Monoclinic CdV3PbO9 from first principles

The starting structure is that of V3Pb2O9 (Cc), with the Pb on one of its sites replaced by Cd.

VASP relaxed the atoms and the lattice in PBE+U, with PBE PAW potentials (O, V_pv, Cd, Pb_d), a 520 eV cutoff, Gaussian smearing of 0.05 eV, U = 3.25 eV on V d and 4×4×4 k-points along the computed cell's own vectors. r2SCAN was run once at that geometry, with no U, from the same starting spins. The spins are collinear and spin–orbit coupling is left out, so no moment has an orbital part. An atom's moment is the part within a sphere round it, so the atoms' moments needn't add up to the cell's. In a test, such moments on V to Ni lay typically 0.2 to 0.4 μB from measured ordered moments. In a test, a search of spin orders like the one below ended with antiparallel spins for three in four known antiferromagnets, and with parallel ones for seven in eight ferromagnets.

Computing times, on virtual CPUs of a shared Intel Xeon server
Method | k-points | Work | Runs | Total CPU time
PBE+U (VASP) | 4×4×4 | 1 cell of 28 atoms, relaxed | 7 | 8.2 h
r2SCAN (VASP) | 4×4×4 | 1 cell of 28 atoms, fixed geometry | 1 | 3.4 h
A total includes any relaxation, mostly from another method's geometry, and further runs for band edges, spin states, other properties or references, whose cells and meshes can differ.

The PBE+U formation energy is against the pure elements, each relaxed by the same method but with no U on V. It includes the fitted corrections of Wang et al. (2021) that the Materials Project uses: −0.687 eV for each O and −1.700 eV for each V. In a test on known compounds, such values lay typically 0.05 eV per atom from measured enthalpies, and over 0.18 in one case of ten. It doesn't show whether the crystal is stable against other compounds.

The crystal is monoclinic, Cc (No. 9), with a = 7.514 Å, b = 17.122 Å, c = 7.061 Å, β = 121.7°. These and the sites are of the conventional cell, and the computed one has 28 atoms.

Element | Site | Position | Spin moment in PBE+U (μB) | Spin moment in r2SCAN (μB)
O | 4a | 0.0540, 0.4841, 0.4577 | 0.00 | 0.00
O | 4a | 0.4612, 0.5376, 0.0504 | 0.00 | 0.00
O | 4a | 0.2506, 0.0380, 0.5150 | −0.09 | −0.11
O | 4a | 0.0706, 0.2379, 0.9722 | 0.00 | 0.00
O | 4a | 0.3140, 0.6408, 0.2412 | 0.00 | 0.00
O | 4a | 0.1543, 0.3564, 0.2636 | 0.00 | 0.00
O | 4a | 0.3552, 0.1129, 0.2421 | −0.01 | 0.00
O | 4a | 0.4164, 0.2081, 0.9397 | 0.00 | 0.00
O | 4a | 0.1004, 0.0991, 0.7580 | −0.01 | 0.00
V | 4a | 0.2458, 0.0091, 0.2761 | 1.03 | 1.00
V | 4a | 0.2337, 0.1662, 0.9805 | 0.01 | 0.02
V | 4a | 0.2414, 0.5864, 0.0061 | 0.03 | 0.04
Cd | 4a | 0.2328, 0.6200, 0.4985 | 0.00 | 0.00
Pb | 4a | 0.3103, 0.1985, 0.5434 | 0.00 | 0.00

Property | Method and value
Net spin moment of the 28-atom cell | PBE+U gives 2.00 μB, r2SCAN gives 1.99 μB
Formation energy | PBE+U gives −2.146 eV/atom
Volume | PBE+U gives 13.80 Å³ per atom

In PBE+U the state given has parallel spins, and a gap at the computed k-points. Its spins started with sizes of 3 μB on V. The crystal was first relaxed from a start with parallel spins, and one other pattern of signs was then tried at that geometry. The first state is the one given. The other had antiparallel spins that cancel, and lay within 1 meV per atom of V of it, above or below. So small a difference leaves the true order open. The relaxation kept the symmetry of the atoms and their starting spins. Any distortions of under 0.02 Å were then averaged out.